Crystal record: Nb2HfO6 (P42/mnm)

This crystal was modelled from Nb2MoO6 (P42/mnm; itself made from WV2O6 by substitution) by replacing Mo by Hf.

Method
VASP relaxed the cell in r2SCAN, with PBE PAW potentials (O, Nb_sv, Hf_pv), a 520 eV cutoff, Gaussian smearing of 0.1 eV. A copy was also relaxed with PBEsol (VASP) and the machine-learned potential PET-OMat-S.

Computing times, on virtual CPUs of a shared Intel Xeon server
Method | k-points | One run
r2SCAN (VASP) | 7×7×4 | not given
r2SCAN (GPAW) | 7×7×4 | 14 min on 8 CPUs
PBEsol (VASP) | 7×7×4 | not given
PET-OMat-S | n/a | under 1 s on 1 CPU
One run is the wall time to compute the 18-atom cell from scratch, at fixed geometry with those k-points, plus any analysis of its bands, orbitals and charges, which differs between methods.

Structure
data_Nb2HfO6
_symmetry_space_group_name_H-M 'P42/mnm'
_symmetry_Int_Tables_number 136
_cell_length_a 4.904
_cell_length_b 4.904
_cell_length_c 9.028
_cell_angle_alpha 90
_cell_angle_beta 90
_cell_angle_gamma 90
loop_
_atom_site_label
_atom_site_fract_x
_atom_site_fract_y
_atom_site_fract_z
O1 0.2879 0.2879 0
O2 0.29 0.29 0.3317
Nb1 0 0 0.3482
Hf1 0 0 0

Hf has 6 O at 2.00 to 2.10 Å; Nb has 6 O at 2.01 to 2.18 Å.

Properties
Property | r2SCAN | PBEsol | PET-OMat-S
Band gap (eV) | 0.35 | 0.00 | n/a
Formation energy (eV/atom) | −3.135 | −2.933 | n/a
Volume per atom (Å³) | 12.06 | 11.92 | 12.48
Bulk modulus (GPa) | n/a | n/a | 212
Harmonic-mean electron mass (m_e) | 0.748 | n/a | n/a

In r2SCAN the gap is direct; the valence edge is mainly Nb d; the conduction edge is mainly Nb d.

Stability
At 0 K, PET-OMat-S finds it unstable, with imaginary vibration at the zone centre (down to 39i cm⁻¹).